Relaxed structures: Mg4LaZn

In Mg4LaZn, every Mg atom was replaced by Sc, Cd or Hg. Each began in the structure of Mg4LaZn, and the atoms and the lattice relaxed within its symmetry.

Cd4LaZn (Pmma), held on the lattice of Mg4LaZn, relaxed in PBEsol (VASP):
{"group": "Pmma", "cell": {"a": 8.357, "b": 4.408, "c": 7.702}, "sites": [["Cd", "2a", 0, 0, 0], ["Cd", "2f", 0.25, 0.5, 0.0626], ["Cd", "4j", 0.0598, 0.5, 0.6866], ["La", "2e", 0.25, 0, 0.3785], ["Zn", "2e", 0.25, 0, 0.7823]]}
